Relaxed structures: LaVO4

In LaVO4, one La atom in 4 was replaced by Sc or Ce. All runs used one cell of 24 atoms, in which the atoms and the lattice relaxed.

Sc substituting for La in LaVO4 (P21/c), 1 in 4, relaxed in PBEsol:
24
Lattice="-6.6506 0.1771 -0.1186 -1.9151 0.1165 -6.6306 0.1944 -7.1277 0.072" pbc="T T T"
O -6.379 -2.533 -6.661
O -1.805 -1.102 -5.799
O -6.637 -5.564 -5.56
V -7.455 -2.229 -5.382
La -4.123 -2.195 -5.296
O -3.93 -6.785 -5.019
O -1.905 -3.699 -5.023
Sc -1.942 -5.99 -4.84
V -5.242 -5.729 -4.564
O -6.346 -1.802 -4.159
O -4.497 -4.278 -4.141
O -1.999 -0.398 -3.365
O -5.791 -6.162 -3.036
O -2.022 -5.104 -2.719
O -4.041 -2.151 -2.72
V -2.979 -0.948 -2.104
La -6.265 -1.009 -1.803
O -6.535 -3.445 -1.744
La -4.336 -4.538 -1.631
O -3.866 -6.942 -1.352
V -1.087 -4.801 -1.312
O -1.889 -1.592 -0.961
O -0.238 -6.065 -0.485
O -2.303 -4.251 -0.26

Sc substituting for La in LaVO4 (P21/c), 1 in 4, relaxed in r2SCAN:
24
Lattice="-6.7041 0.1826 -0.113 -1.9244 0.1073 -6.6699 0.2008 -7.173 0.0601" pbc="T T T"
O -6.426 -2.564 -6.688
O -1.805 -1.138 -5.84
O -6.669 -5.61 -5.595
V -7.509 -2.258 -5.415
La -4.153 -2.212 -5.329
O -1.902 -3.739 -5.062
O -3.95 -6.809 -5.049
Sc -1.935 -6.031 -4.876
V -5.272 -5.764 -4.597
O -4.548 -4.306 -4.171
O -6.413 -1.823 -4.187
O -2.026 -0.408 -3.386
O -5.826 -6.208 -3.076
O -2.013 -5.14 -2.733
O -4.063 -2.158 -2.736
V -3.006 -0.952 -2.122
La -6.327 -1.013 -1.818
O -6.591 -3.469 -1.747
La -4.367 -4.569 -1.63
O -3.882 -6.991 -1.378
V -1.09 -4.83 -1.322
O -1.918 -1.591 -0.976
O -0.231 -6.093 -0.499
O -2.305 -4.281 -0.269

Ce substituting for La in LaVO4 (P21/c), 1 in 4, spin-polarized, relaxed in PBEsol:
24
Lattice="-6.6455 0.0198 -0.0153 -1.8058 0.0055 -6.7573 0.0214 -7.2246 0.0001" pbc="T T T"
O -6.247 -2.814 -6.668
O -6.442 -5.623 -5.97
O -1.636 -1.123 -5.966
V -7.321 -2.409 -5.425
La -4.023 -2.46 -5.267
O -4.125 -7.204 -5.099
O -1.824 -3.666 -5.052
Ce -1.921 -6.108 -4.857
V -5.316 -6.006 -4.736
O -4.403 -4.687 -4.154
O -6.227 -2.002 -4.185
O -6.406 -6.44 -3.501
O -2.013 -0.749 -3.273
O -2.197 -5.231 -2.609
O -4.04 -2.474 -2.622
V -3.098 -1.174 -2.041
La -6.456 -1.11 -1.887
O -4.24 -7.191 -1.657
O -6.611 -3.58 -1.738
La -4.409 -4.728 -1.515
V -1.124 -4.815 -1.347
O -2.004 -1.582 -0.8
O -0.182 -6.106 -0.735
O -2.229 -4.355 -0.149

Ce substituting for La in LaVO4 (P21/c), 1 in 4, spin-polarized, relaxed in r2SCAN:
24
Lattice="-6.7123 0.0156 -0.0085 -1.817 0.0066 -6.8038 0.0169 -7.2751 0.0025" pbc="T T T"
O -6.32 -2.84 -6.699
O -6.48 -5.666 -5.997
O -1.636 -1.139 -6.01
V -7.394 -2.429 -5.457
La -4.068 -2.479 -5.3
O -4.193 -7.256 -5.126
O -1.834 -3.674 -5.089
Ce -1.957 -6.14 -4.894
V -5.373 -6.055 -4.758
O -4.448 -4.739 -4.184
O -6.304 -2.025 -4.212
O -6.447 -6.487 -3.517
O -2.046 -0.754 -3.287
O -2.203 -5.256 -2.614
O -4.066 -2.488 -2.635
V -3.127 -1.184 -2.055
La -6.524 -1.123 -1.892
O -4.274 -7.251 -1.669
O -6.683 -3.616 -1.738
La -4.444 -4.764 -1.519
V -1.131 -4.844 -1.352
O -2.039 -1.59 -0.81
O -0.195 -6.141 -0.744
O -2.232 -4.385 -0.15
